Ba2Fe2OSe2Br2 (I4/mmm)

Ba2Fe2OSe2Br2 was derived from Ba2Fe2OSe2F2 (I4/mmm) by replacing F by Br.

How was it computed?
r2SCAN: meta-GGA DFT (our DFT code), gave the structure
PBEsol: plane-wave DFT (our DFT code), relaxed for itself
PBEsol+SOC: plane-wave DFT (VASP), at the r2SCAN geometry

Computing times, on virtual CPUs of a shared AMD EPYC server
Method | k-points | One run
r2SCAN (our DFT code) | 6×6×6 | 2.3 min on 1 CPU
PBEsol (our DFT code) | 6×6×6 | 88 s on 1 CPU
PBEsol+SOC (VASP) | 6×6×6 | not given
r2SCAN (our DFT code, second run) | 6×6×6 | 80 s on 1 CPU
HSE06 (our DFT code) | 6×6×6 | 2.7 min on 12 CPUs
PBEsol+DMFT (w2dynamics) | 8×8×8 | not given
One run is the wall time to compute the 9-atom cell from scratch, at fixed geometry with those k-points, plus any analysis of its bands, orbitals and charges, which differs between methods. DMFT's k-points and times are for primitive cells, which can have fewer atoms, and one run covers its bands and all the iterations of its loop.

A machine-learned potential finds that this structure, once disturbed, distorts and gains at least 9 meV per atom. The formation energy's elemental references include the Br2 molecule. The density of states is a broadened average over interpolated bands, and can be 20% or more from the value at the Fermi level itself. Bulk Ba2Fe2OSe2Br2 was computed with parallel spins. At its relaxed geometry under PBEsol, the lower of two antiparallel starts ends about 30 meV per magnetic atom higher, and no other order was tried.

What does the calculation predict?
Property | Method and value
Formation energy (eV/atom) | r2SCAN gives −1.522, PBEsol gives −1.238
Spin moment per atom (μB) | r2SCAN gives 0.87, PBEsol gives 0.86, PBEsol+SOC gives 0.87
Volume per atom (Å³) | r2SCAN gives 23.54, PBEsol gives 22.19
Density of states at E_F (states/eV per atom) | r2SCAN gives 0.18, PBEsol gives 0.50, PBEsol+SOC gives 0.53

It has no band gap in r2SCAN, and the states at the Fermi level are mainly Br p and Fe d. OFR2 in the program VASP has no result, as it failed a test of convergence. Dynamical mean-field theory (PBEsol+DMFT in w2dynamics; U = 7.2 eV and J = 0.82 eV on Fe d; a static U of 3 eV on Br p and 8 eV on O p and 3 eV on Se p) describes the paramagnet at 600 K. Such results depend on U and J, and a gap is typically 0.6 eV off. The paramagnet is an insulator, whose states are 43% Fe d just below the gap and 15% just above. It has a gap of about 1.6 eV and unscreened d moments of up to 3.9 μB.

What is known of its stability?
At 0 K, r2SCAN finds it unstable against strain.

Where are the atoms?
data_Ba2Fe2OSe2Br2
_symmetry_space_group_name_H-M 'I4/mmm'
_symmetry_Int_Tables_number 139
_cell_length_a 4.456
_cell_length_b 4.456
_cell_length_c 21.339
_cell_angle_alpha 90
_cell_angle_beta 90
_cell_angle_gamma 90
loop_
_atom_site_label
_atom_site_fract_x
_atom_site_fract_y
_atom_site_fract_z
O1 0 0 0
Br1 0 0.5 0.25
Fe1 0 0.5 0
Se1 0 0 0.4208
Ba1 0 0 0.1434